Relaxed structures: MgLa2Zn3In4

In MgLa2Zn3In4, one In atom in 12 (site 2 of 3) was replaced by Ge, Ag or Cd. All runs used one cell of 30 atoms, in which the atoms and the lattice relaxed.

MgLa2Zn3In4 (C222), relaxed in r2SCAN:
{"group": "C222", "cell": {"a": 6.357, "b": 6.369, "c": 11.67}, "sites": [["In", "2c", 0, 0.5, 0.5], ["In", "2d", 0, 0, 0.5], ["In", "4k", 0.25, 0.25, 0.1415], ["La", "4k", 0.25, 0.25, 0.7434], ["Mg", "2a", 0, 0, 0], ["Zn", "2b", 0, 0.5, 0], ["Zn", "4k", 0.25, 0.25, 0.3628]]}

MgLa2Zn3In4 (C222), relaxed in PBEsol:
{"group": "C222", "cell": {"a": 6.286, "b": 6.296, "c": 11.577}, "sites": [["In", "2c", 0, 0.5, 0.5], ["In", "2d", 0, 0, 0.5], ["In", "4k", 0.25, 0.25, 0.1421], ["La", "4k", 0.25, 0.25, 0.7428], ["Mg", "2a", 0, 0, 0], ["Zn", "2b", 0, 0.5, 0], ["Zn", "4k", 0.25, 0.25, 0.3627]]}

MgLa2Zn3In4 (C222), relaxed in r2SCAN+rVV10+SOC:
{"group": "C222", "cell": {"a": 6.319, "b": 6.331, "c": 11.623}, "sites": [["In", "2c", 0, 0.5, 0.5], ["In", "2d", 0, 0, 0.5], ["In", "4k", 0.25, 0.25, 0.1416], ["La", "4k", 0.25, 0.25, 0.7433], ["Mg", "2a", 0, 0, 0], ["Zn", "2b", 0, 0.5, 0], ["Zn", "4k", 0.25, 0.25, 0.3627]]}

MgLa2Zn3In4 (C222), relaxed in HSE06:
{"group": "C222", "cell": {"a": 6.359, "b": 6.371, "c": 11.781}, "sites": [["In", "2c", 0, 0.5, 0.5], ["In", "2d", 0, 0, 0.5], ["In", "4k", 0.25, 0.25, 0.1417], ["La", "4k", 0.25, 0.25, 0.7437], ["Mg", "2a", 0, 0, 0], ["Zn", "2b", 0, 0.5, 0], ["Zn", "4k", 0.25, 0.25, 0.3615]]}

MgLa2Zn3In4 (C222), relaxed in HISS:
{"group": "C222", "cell": {"a": 6.341, "b": 6.351, "c": 11.755}, "sites": [["In", "2c", 0, 0.5, 0.5], ["In", "2d", 0, 0, 0.5], ["In", "4k", 0.25, 0.25, 0.1419], ["La", "4k", 0.25, 0.25, 0.7435], ["Mg", "2a", 0, 0, 0], ["Zn", "2b", 0, 0.5, 0], ["Zn", "4k", 0.25, 0.25, 0.3617]]}

Ge substituting for In (site 2 of 3) in MgLa2Zn3In4 (C222), 1 in 12, relaxed in r2SCAN:
{"group": "C222", "cell": {"a": 6.363, "b": 19.041, "c": 11.594}, "sites": [["Ge", "2d", 0, 0, 0.5], ["In", "2c", 0, 0.5, 0.5], ["In", "4h", 0, 0.168, 0.5], ["In", "4h", 0, 0.3335, 0.5], ["In", "4k", 0.25, 0.25, 0.1395], ["In", "8l", 0.2492, 0.0827, 0.8558], ["La", "4k", 0.25, 0.25, 0.7425], ["La", "8l", 0.2498, 0.4169, 0.2605], ["Mg", "2a", 0, 0, 0], ["Mg", "4g", 0, 0.3353, 0], ["Zn", "2b", 0, 0.5, 0], ["Zn", "4g", 0, 0.1657, 0], ["Zn", "4k", 0.25, 0.25, 0.3615], ["Zn", "8l", 0.2411, 0.0814, 0.6324]]}

Ge substituting for In (site 2 of 3) in MgLa2Zn3In4 (C222), 1 in 12, relaxed in PBEsol:
{"group": "C222", "cell": {"a": 6.29, "b": 18.837, "c": 11.497}, "sites": [["Ge", "2d", 0, 0, 0.5], ["In", "2c", 0, 0.5, 0.5], ["In", "4h", 0, 0.1678, 0.5], ["In", "4h", 0, 0.3335, 0.5], ["In", "4k", 0.25, 0.25, 0.1402], ["In", "8l", 0.2493, 0.0828, 0.8552], ["La", "4k", 0.25, 0.25, 0.7419], ["La", "8l", 0.2499, 0.417, 0.2611], ["Mg", "2a", 0, 0, 0], ["Mg", "4g", 0, 0.3353, 0], ["Zn", "2b", 0, 0.5, 0], ["Zn", "4g", 0, 0.1657, 0], ["Zn", "4k", 0.25, 0.25, 0.3617], ["Zn", "8l", 0.2413, 0.0813, 0.6325]]}

Ge substituting for In (site 2 of 3) in MgLa2Zn3In4 (C222), 1 in 12, relaxed in r2SCAN+rVV10+SOC:
{"group": "C222", "cell": {"a": 6.327, "b": 18.936, "c": 11.537}, "sites": [["Ge", "2d", 0, 0, 0.5], ["In", "2c", 0, 0.5, 0.5], ["In", "4h", 0, 0.168, 0.5], ["In", "4h", 0, 0.3335, 0.5], ["In", "4k", 0.25, 0.25, 0.1396], ["In", "8l", 0.2492, 0.0828, 0.8557], ["La", "4k", 0.25, 0.25, 0.7425], ["La", "8l", 0.2498, 0.4169, 0.2606], ["Mg", "2a", 0, 0, 0], ["Mg", "4g", 0, 0.3353, 0], ["Zn", "2b", 0, 0.5, 0], ["Zn", "4g", 0, 0.1657, 0], ["Zn", "4k", 0.25, 0.25, 0.3615], ["Zn", "8l", 0.2412, 0.0814, 0.6324]]}

Ge substituting for In (site 2 of 3) in MgLa2Zn3In4 (C222), 1 in 12, relaxed in HSE06:
{"group": "C222", "cell": {"a": 6.362, "b": 19.047, "c": 11.703}, "sites": [["Ge", "2d", 0, 0, 0.5], ["In", "2c", 0, 0.5, 0.5], ["In", "4h", 0, 0.1677, 0.5], ["In", "4h", 0, 0.3334, 0.5], ["In", "4k", 0.25, 0.25, 0.1399], ["In", "8l", 0.2491, 0.0827, 0.8556], ["La", "4k", 0.25, 0.25, 0.7426], ["La", "8l", 0.2496, 0.4169, 0.26], ["Mg", "2a", 0, 0, 0], ["Mg", "4g", 0, 0.3351, 0], ["Zn", "2b", 0, 0.5, 0], ["Zn", "4g", 0, 0.1658, 0], ["Zn", "4k", 0.25, 0.25, 0.3604], ["Zn", "8l", 0.2418, 0.0815, 0.6339]]}

Ag substituting for In (site 2 of 3) in MgLa2Zn3In4 (C222), 1 in 12, relaxed in r2SCAN:
{"group": "C222", "cell": {"a": 6.378, "b": 19.123, "c": 11.547}, "sites": [["Ag", "2d", 0, 0, 0.5], ["In", "2c", 0, 0.5, 0.5], ["In", "4h", 0, 0.1639, 0.5], ["In", "4h", 0, 0.3332, 0.5], ["In", "4k", 0.25, 0.25, 0.1414], ["In", "8l", 0.2499, 0.0834, 0.8572], ["La", "4k", 0.25, 0.25, 0.7435], ["La", "8l", 0.2494, 0.4162, 0.2567], ["Mg", "2a", 0, 0, 0], ["Mg", "4g", 0, 0.3335, 0], ["Zn", "2b", 0, 0.5, 0], ["Zn", "4g", 0, 0.1663, 0], ["Zn", "4k", 0.25, 0.25, 0.3655], ["Zn", "8l", 0.2451, 0.0807, 0.6332]]}

Ag substituting for In (site 2 of 3) in MgLa2Zn3In4 (C222), 1 in 12, relaxed in PBEsol:
{"group": "C222", "cell": {"a": 6.306, "b": 18.912, "c": 11.45}, "sites": [["Ag", "2d", 0, 0, 0.5], ["In", "2c", 0, 0.5, 0.5], ["In", "4h", 0, 0.1638, 0.5], ["In", "4h", 0, 0.3335, 0.5], ["In", "4k", 0.25, 0.25, 0.1424], ["In", "8l", 0.25, 0.0835, 0.8567], ["La", "4k", 0.25, 0.25, 0.7426], ["La", "8l", 0.2497, 0.4163, 0.2575], ["Mg", "2a", 0, 0, 0], ["Mg", "4g", 0, 0.3333, 0], ["Zn", "2b", 0, 0.5, 0], ["Zn", "4g", 0, 0.1665, 0], ["Zn", "4k", 0.25, 0.25, 0.3659], ["Zn", "8l", 0.2441, 0.0802, 0.6333]]}

Ag substituting for In (site 2 of 3) in MgLa2Zn3In4 (C222), 1 in 12, relaxed in r2SCAN+rVV10+SOC:
{"group": "C222", "cell": {"a": 6.342, "b": 19.017, "c": 11.488}, "sites": [["Ag", "2d", 0, 0, 0.5], ["In", "2c", 0, 0.5, 0.5], ["In", "4h", 0, 0.1639, 0.5], ["In", "4h", 0, 0.3332, 0.5], ["In", "4k", 0.25, 0.25, 0.1415], ["In", "8l", 0.2499, 0.0834, 0.8572], ["La", "4k", 0.25, 0.25, 0.7433], ["La", "8l", 0.2495, 0.4162, 0.257], ["Mg", "2a", 0, 0, 0], ["Mg", "4g", 0, 0.3335, 0], ["Zn", "2b", 0, 0.5, 0], ["Zn", "4g", 0, 0.1663, 0], ["Zn", "4k", 0.25, 0.25, 0.3655], ["Zn", "8l", 0.245, 0.0807, 0.6331]]}

Ag substituting for In (site 2 of 3) in MgLa2Zn3In4 (C222), 1 in 12, relaxed in HSE06:
{"group": "C222", "cell": {"a": 6.397, "b": 19.18, "c": 11.611}, "sites": [["Ag", "2d", 0, 0, 0.5], ["In", "2c", 0, 0.5, 0.5], ["In", "4h", 0, 0.1642, 0.5], ["In", "4h", 0, 0.333, 0.5], ["In", "4k", 0.25, 0.25, 0.1411], ["In", "8l", 0.2495, 0.0833, 0.8572], ["La", "4k", 0.25, 0.25, 0.7439], ["La", "8l", 0.2489, 0.4159, 0.2557], ["Mg", "2a", 0, 0, 0], ["Mg", "4g", 0, 0.3335, 0], ["Zn", "2b", 0, 0.5, 0], ["Zn", "4g", 0, 0.1662, 0], ["Zn", "4k", 0.25, 0.25, 0.3645], ["Zn", "8l", 0.2454, 0.0808, 0.6338]]}

Cd substituting for In (site 2 of 3) in MgLa2Zn3In4 (C222), 1 in 12, relaxed in r2SCAN:
{"group": "C222", "cell": {"a": 6.382, "b": 19.127, "c": 11.593}, "sites": [["Cd", "2d", 0, 0, 0.5], ["In", "2c", 0, 0.5, 0.5], ["In", "4h", 0, 0.1652, 0.5], ["In", "4h", 0, 0.3334, 0.5], ["In", "4k", 0.25, 0.25, 0.1416], ["In", "8l", 0.2498, 0.4165, 0.8586], ["La", "4k", 0.25, 0.25, 0.7438], ["La", "8l", 0.2498, 0.4164, 0.2556], ["Mg", "2a", 0, 0, 0], ["Mg", "4g", 0, 0.333, 0], ["Zn", "2b", 0, 0.5, 0], ["Zn", "4g", 0, 0.1667, 0], ["Zn", "4k", 0.25, 0.25, 0.3646], ["Zn", "8l", 0.248, 0.0822, 0.6357]]}

Cd substituting for In (site 2 of 3) in MgLa2Zn3In4 (C222), 1 in 12, relaxed in PBEsol:
{"group": "C222", "cell": {"a": 6.305, "b": 18.907, "c": 11.509}, "sites": [["Cd", "2d", 0, 0, 0.5], ["In", "2c", 0, 0.5, 0.5], ["In", "4h", 0, 0.1652, 0.5], ["In", "4h", 0, 0.3335, 0.5], ["In", "4k", 0.25, 0.25, 0.1424], ["In", "8l", 0.2498, 0.4165, 0.8578], ["La", "4k", 0.25, 0.25, 0.7429], ["La", "8l", 0.2497, 0.4164, 0.2565], ["Mg", "2a", 0, 0, 0], ["Mg", "4g", 0, 0.333, 0], ["Zn", "2b", 0, 0.5, 0], ["Zn", "4g", 0, 0.1667, 0], ["Zn", "4k", 0.25, 0.25, 0.3645], ["Zn", "8l", 0.2476, 0.0819, 0.6358]]}

Cd substituting for In (site 2 of 3) in MgLa2Zn3In4 (C222), 1 in 12, relaxed in r2SCAN+rVV10+SOC:
{"group": "C222", "cell": {"a": 6.343, "b": 19.013, "c": 11.544}, "sites": [["Cd", "2d", 0, 0, 0.5], ["In", "2c", 0, 0.5, 0.5], ["In", "4h", 0, 0.1652, 0.5], ["In", "4h", 0, 0.3334, 0.5], ["In", "4k", 0.25, 0.25, 0.1418], ["In", "8l", 0.2498, 0.4165, 0.8585], ["La", "4k", 0.25, 0.25, 0.7436], ["La", "8l", 0.2498, 0.4165, 0.2559], ["Mg", "2a", 0, 0, 0], ["Mg", "4g", 0, 0.333, 0], ["Zn", "2b", 0, 0.5, 0], ["Zn", "4g", 0, 0.1667, 0], ["Zn", "4k", 0.25, 0.25, 0.3646], ["Zn", "8l", 0.248, 0.0821, 0.6357]]}

Cd substituting for In (site 2 of 3) in MgLa2Zn3In4 (C222), 1 in 12, relaxed in HSE06:
{"group": "C222", "cell": {"a": 6.394, "b": 19.166, "c": 11.675}, "sites": [["Cd", "2d", 0, 0, 0.5], ["In", "2c", 0, 0.5, 0.5], ["In", "4h", 0, 0.1653, 0.5], ["In", "4h", 0, 0.3334, 0.5], ["In", "4k", 0.25, 0.25, 0.1416], ["In", "8l", 0.2499, 0.4165, 0.8586], ["La", "4k", 0.25, 0.25, 0.7441], ["La", "8l", 0.2495, 0.4163, 0.255], ["Mg", "2a", 0, 0, 0], ["Mg", "4g", 0, 0.3329, 0], ["Zn", "2b", 0, 0.5, 0], ["Zn", "4g", 0, 0.1667, 0], ["Zn", "4k", 0.25, 0.25, 0.3636], ["Zn", "8l", 0.2481, 0.0822, 0.6367]]}

Cd substituting for In (site 2 of 3) in MgLa2Zn3In4 (C222), 1 in 12, relaxed in HISS:
{"group": "C222", "cell": {"a": 6.371, "b": 19.1, "c": 11.668}, "sites": [["Cd", "2d", 0, 0, 0.5], ["In", "2c", 0, 0.5, 0.5], ["In", "4h", 0, 0.1653, 0.5], ["In", "4h", 0, 0.3332, 0.5], ["In", "4k", 0.25, 0.25, 0.1418], ["In", "8l", 0.2499, 0.4165, 0.8584], ["La", "4k", 0.25, 0.25, 0.744], ["La", "8l", 0.2495, 0.4163, 0.2552], ["Mg", "2a", 0, 0, 0], ["Mg", "4g", 0, 0.3329, 0], ["Zn", "2b", 0, 0.5, 0], ["Zn", "4g", 0, 0.1667, 0], ["Zn", "4k", 0.25, 0.25, 0.3635], ["Zn", "8l", 0.2486, 0.0824, 0.6368]]}
